Crystal record: ZrNi4S4 (I-42m)

ZrNi4S4 was derived from TiNi4S4 (I-42m) by replacing Ti by Zr.

The geometry is from r2SCAN (our DFT code, 500 eV cutoff) under symmetry constraints. Values from the hybrid HSE06 (our DFT code), PBEsol (our DFT code) and the machine-learned potential SevenNet-l3i5 follow a separate relaxation.

Computing times, on virtual CPUs of a shared AMD EPYC server
Method | k-points | One run
r2SCAN (our DFT code) | 8×8×8 | 78 s on 1 CPU
PBEsol (our DFT code) | 8×8×8 | 52 s on 1 CPU
MS1 (VASP) | 8×8×8 | not given
HSE06 (our DFT code) | 8×8×8 | 78 s on 12 CPUs
HSE12 (our DFT code) | 8×8×8 | 2.1 min on 12 CPUs
SevenNet-l3i5 | n/a | under 1 s on 1 CPU
PBEsol+DMFT (w2dynamics) | 8×8×8 | not given
One run is the wall time to compute the 9-atom cell from scratch, at fixed geometry with those k-points, plus any analysis of its bands, orbitals and charges, which differs between methods. DMFT's k-points and times are for primitive cells, which can have fewer atoms, and one run covers its bands and all the iterations of its loop.

A machine-learned potential finds that this structure, once disturbed, distorts and gains at least 107 meV per atom. The properties listed below are for a state with no moment on Ni. The formation energy's elemental references include the S8 molecule. HSE06 tends to make a metal's bands too wide and its moments too large, so a GGA is often nearer to measurement. The density of states is a broadened average over interpolated bands, and can be 20% or more from the value at the Fermi level itself.

Property | r2SCAN | HSE06 | PBEsol | SevenNet-l3i5
Formation energy (eV/atom) | −0.573 | −0.474 | −0.551 | −0.571
Volume per atom (Å³) | 16.61 | 16.53 | 16.18 | 16.61
Bulk modulus (GPa) | 108 | n/a | 116 | n/a
Density of states at E_F (states/eV per atom) | 0.85 | 0.59 | 0.83 | n/a
Shear modulus (GPa) | 23 | n/a | 25 | n/a
Debye temperature from elasticity (K) | 282 | n/a | 293 | n/a
Highest phonon at Γ (cm⁻¹) | n/a | n/a | 471 | 400

It has no band gap in r2SCAN, and the states at the Fermi level are mainly Ni d and S p. It has none in HSE06 or HSE12 either. Dynamical mean-field theory (PBEsol+DMFT in w2dynamics; U = 8.5 eV and J = 0.93 eV on Ni d; a static U of 3 eV on S p) describes the paramagnet at 600 K. Such results depend on U and J, and some true Mott insulators stay metals. The paramagnet is a Fermi liquid. It has a mass enhancement of 3.0 and no large unscreened d moment.

At 0 K, PBEsol finds no imaginary vibration at the zone centre, though SevenNet-l3i5 finds almost no stiffness against one strain.

data_ZrNi4S4
_symmetry_space_group_name_H-M 'I-42m'
_symmetry_Int_Tables_number 121
_cell_length_a 5.358
_cell_length_b 5.358
_cell_length_c 10.418
_cell_angle_alpha 90
_cell_angle_beta 90
_cell_angle_gamma 90
loop_
_atom_site_label
_atom_site_fract_x
_atom_site_fract_y
_atom_site_fract_z
S1 0.2629 0.2629 0.1305
Zr1 0 0 0
Ni1 0 0.5 0
Ni2 0 0 0.2564